Relaxed structures: MgPt2Al

Films of MgPt2Al with (001) faces were cut to different thicknesses. Each has the bulk's composition, and bare surfaces. Indices refer to the conventional cell of the ordered crystal (P21). The in-plane lattice was held at the bulk's, and all atoms relaxed.

MgPt2Al (P21), relaxed in PBEsol (VASP):
{"group": "P2_1", "cell": {"a": 4.91, "b": 4.945, "c": 4.993, "beta": 92.97}, "sites": [["Al", "2a", 0.0909, 0.6568, 0.3384], ["Mg", "2a", 0.4117, 0.8507, 0.8509], ["Pt", "2a", 0.0889, 0.1412, 0.1581], ["Pt", "2a", 0.3946, 0.3513, 0.6333]]}

The (001) surface of MgPt2Al (P21), 5.0 Å film, relaxed in r2SCAN (VASP):
8
Lattice="4.9279 0 0 0 4.9565 0 0 0 16.4944" pbc="T T F"
Mg 2.843 1.754 6.453
Pt 0.345 0.723 6.799
Al 0.364 3.206 7.409
Pt 2.791 4.23 7.444
Al 4.314 0.728 9.086
Pt 1.886 1.752 9.051
Pt 4.333 3.201 9.696
Mg 1.834 4.232 10.041

The (001) surface of MgPt2Al (P21), 5.0 Å film, relaxed in PBEsol (VASP):
8
Lattice="4.9095 0 0 0 4.9447 0 0 0 16.4944" pbc="T T F"
Mg 2.848 1.751 6.427
Pt 0.363 0.71 6.809
Al 0.362 3.199 7.397
Pt 2.789 4.23 7.472
Pt 1.871 1.757 9.023
Al 4.298 0.726 9.097
Pt 4.297 3.182 9.685
Mg 1.812 4.223 10.067

The (001) surface of MgPt2Al (P21), 10.0 Å film, relaxed in r2SCAN (VASP):
16
Lattice="4.9279 0 0 0 4.9565 0 0 0 21.4772" pbc="T T F"
Mg 2.826 1.654 6.436
Pt 0.334 0.655 6.873
Al 0.276 3.167 7.412
Pt 2.822 4.136 7.502
Pt 1.816 1.84 8.987
Al 4.21 0.818 9.094
Mg 1.781 4.301 9.934
Pt 4.243 3.254 9.976
Pt 0.184 0.776 11.501
Mg 2.646 1.822 11.543
Al 0.216 3.296 12.384
Pt 2.611 4.319 12.49
Pt 1.604 1.658 13.975
Al 4.151 0.689 14.065
Pt 4.092 3.133 14.604
Mg 1.6 4.132 15.041

The (001) surface of MgPt2Al (P21), 10.0 Å film, relaxed in PBEsol (VASP):
16
Lattice="4.9095 0 0 0 4.9447 0 0 0 21.4772" pbc="T T F"
Mg 2.871 1.655 6.405
Pt 0.394 0.643 6.885
Al 0.303 3.158 7.405
Pt 2.846 4.143 7.517
Pt 1.857 1.847 8.953
Al 4.231 0.806 9.096
Mg 1.792 4.3 9.942
Pt 4.242 3.228 9.965
Pt 0.168 0.755 11.512
Mg 2.618 1.827 11.535
Al 0.179 3.278 12.381
Pt 2.553 4.319 12.525
Pt 1.565 1.67 13.96
Al 4.107 0.686 14.072
Pt 4.016 3.116 14.593
Mg 1.54 4.127 15.072

The (001) surface of MgPt2Al (P21), 14.9 Å film, relaxed in r2SCAN (VASP):
24
Lattice="4.9279 0 0 0 4.9565 0 0 0 26.46" pbc="T T F"
Mg 2.781 1.628 6.428
Pt 0.289 0.636 6.858
Al 0.242 3.144 7.405
Pt 2.787 4.109 7.507
Pt 1.78 1.803 8.987
Al 4.193 0.788 9.09
Pt 4.224 3.233 9.968
Mg 1.76 4.266 9.961
Pt 0.137 0.76 11.516
Mg 2.603 1.787 11.514
Al 0.118 3.311 12.422
Pt 2.65 4.272 12.546
Pt 1.526 1.794 13.914
Al 4.058 0.833 14.038
Pt 4.04 3.238 14.944
Mg 1.574 4.266 14.946
Pt 4.88 0.755 16.492
Mg 2.416 1.788 16.499
Al 4.911 3.266 17.37
Pt 2.396 4.282 17.473
Pt 1.39 1.631 18.953
Al 3.934 0.666 19.055
Pt 3.887 3.114 19.602
Mg 1.395 4.106 20.032

The (001) surface of MgPt2Al (P21), 14.9 Å film, relaxed in PBEsol (VASP):
24
Lattice="4.9095 0 0 0 4.9447 0 0 0 26.46" pbc="T T F"
Mg 2.857 1.637 6.393
Pt 0.379 0.629 6.871
Al 0.299 3.14 7.402
Pt 2.846 4.125 7.516
Pt 1.855 1.813 8.944
Al 4.246 0.782 9.097
Pt 4.252 3.211 9.965
Mg 1.799 4.267 9.961
Pt 0.157 0.734 11.534
Mg 2.607 1.782 11.498
Al 0.116 3.289 12.423
Pt 2.633 4.26 12.564
Pt 1.528 1.788 13.896
Al 4.045 0.816 14.037
Pt 4.003 3.206 14.926
Mg 1.554 4.255 14.962
Pt 4.818 0.739 16.495
Mg 2.361 1.794 16.499
Al 4.824 3.254 17.363
Pt 2.305 4.286 17.516
Pt 1.315 1.652 18.944
Al 3.862 0.668 19.058
Pt 3.782 3.101 19.589
Mg 1.304 4.109 20.067
